Relaxed structures: BaPd5Au7

The amount of Pt in BaPd5Au7 was varied, by putting it in place of one Pd atom (next to 7 Au and 3 Pd) in cells of 26 and 13 atoms. In each cell the atoms and the lattice relaxed.

BaPd5Au7 (Imm2), relaxed in PBEsol:
{"group": "Imm2", "cell": {"a": 5.421, "b": 9.264, "c": 9.261}, "sites": [["Au", "2a", 0, 0, 0.3418], ["Au", "2a", 0, 0, 0.6505], ["Au", "2b", 0, 0.5, 0.2739], ["Au", "4d", 0, 0.2778, 0.499], ["Au", "4d", 0, 0.349, 0.9971], ["Ba", "2a", 0, 0, 0.9994], ["Pd", "2b", 0, 0.5, 0.7318], ["Pd", "8e", 0.2498, 0.2508, 0.748]]}

Pt substituting for Pd (next to 7 Au and 3 Pd) in BaPd5Au7 (Imm2), 10% Pt, relaxed in r2SCAN:
26
Lattice="-2.7455 4.6586 -4.6627 -2.7578 -4.6964 -4.6934 -8.2367 4.682 4.6862" pbc="T T T"
Au -5.515 -0.03 -6.17
Au -2.77 -1.436 -4.71
Au -8.23 1.389 -4.711
Au -10.991 2.545 -4.68
Au -5.497 2.572 -4.682
Au -5.482 -0.015 -3.267
Pd -10.99 4.659 -2.476
Pd -5.491 4.664 -2.485
Pd -4.128 -2.354 -2.368
Pd -9.62 2.326 -2.356
Pd -6.869 2.323 -2.357
Pd -4.122 2.331 -2.351
Au -8.244 -0.014 -2.136
Au -2.751 -0.011 -2.118
Au -8.238 4.652 -1.49
Ba -10.984 -0.017 -0.012
Ba -5.509 -0.006 -0.011
Au -8.251 2.084 -0.013
Au -2.747 2.081 -0.001
Au -5.505 3.246 -0.033
Au -10.982 6.084 -0.005
Au -8.236 4.679 1.44
Pd -9.612 2.332 2.325
Pt -6.868 2.328 2.321
Pd -4.12 2.338 2.322
Pd -9.608 7.017 2.341

Pt substituting for Pd (next to 7 Au and 3 Pd) in BaPd5Au7 (Imm2), 10% Pt, relaxed in PBEsol:
26
Lattice="-2.7081 4.6208 -4.6268 -2.7191 -4.65 -4.6494 -8.1184 4.6369 4.6394" pbc="T T T"
Au -5.438 -0.023 -6.1
Au -8.117 1.378 -4.671
Au -10.835 2.543 -4.644
Au -5.42 2.558 -4.646
Au -5.406 -0.012 -3.244
Pd -10.835 4.618 -2.484
Pd -5.413 4.625 -2.49
Pd -4.07 -2.334 -2.346
Pd -12.191 2.306 -2.338
Pd -9.484 2.31 -2.339
Pd -6.771 2.31 -2.34
Pd -4.064 2.315 -2.334
Au -8.125 -0.01 -2.115
Au -2.713 -0.009 -2.099
Au -8.124 4.614 -1.462
Ba -10.832 -0.014 -0.011
Ba -5.426 -0.006 -0.007
Au -8.133 2.055 -0.019
Au -2.708 2.057 -0.005
Au -10.848 3.222 -0.029
Au -5.424 3.222 -0.034
Au -10.827 6.027 -0.013
Au -8.117 4.636 1.413
Pd -9.476 2.306 2.299
Pt -6.77 2.303 2.298
Pd -4.06 2.311 2.3

Pt substituting for Pd (next to 7 Au and 3 Pd) in BaPd5Au7 (Imm2), 20% Pt, relaxed in r2SCAN:
13
Lattice="5.5048 0.0147 0.0106 -2.7308 4.7004 4.7 2.7489 -4.6409 4.6511" pbc="T T T"
Pd 2.76 0.028 2.203
Au 5.503 0.022 3.181
Au 2.728 -1.386 4.637
Au 5.499 -2.548 4.657
Au 2.787 1.457 4.673
Au 0.019 2.616 4.684
Au 0.029 0.05 6.095
Pd 4.136 -2.285 6.988
Pt 6.887 -2.283 6.99
Pd -1.354 2.384 7.006
Pd 1.395 2.395 7.012
Au 2.768 0.056 7.236
Ba 5.521 0.073 9.35

Pt substituting for Pd (next to 7 Au and 3 Pd) in BaPd5Au7 (Imm2), 20% Pt, relaxed in PBEsol:
13
Lattice="5.4249 0.013 0.0104 -2.6926 4.6522 4.652 2.7103 -4.6095 4.6197" pbc="T T T"
Pd 2.72 0.02 2.164
Au 5.424 0.017 3.172
Au 5.42 -2.544 4.62
Au 2.695 -1.379 4.602
Au 2.741 1.431 4.631
Au 0.018 2.597 4.641
Au 0.026 0.037 6.035
Pd 4.077 -2.283 6.933
Pt 6.787 -2.281 6.936
Pd -1.335 2.354 6.943
Pd 1.374 2.363 6.948
Au 2.729 0.043 7.178
Ba 5.441 0.055 9.274
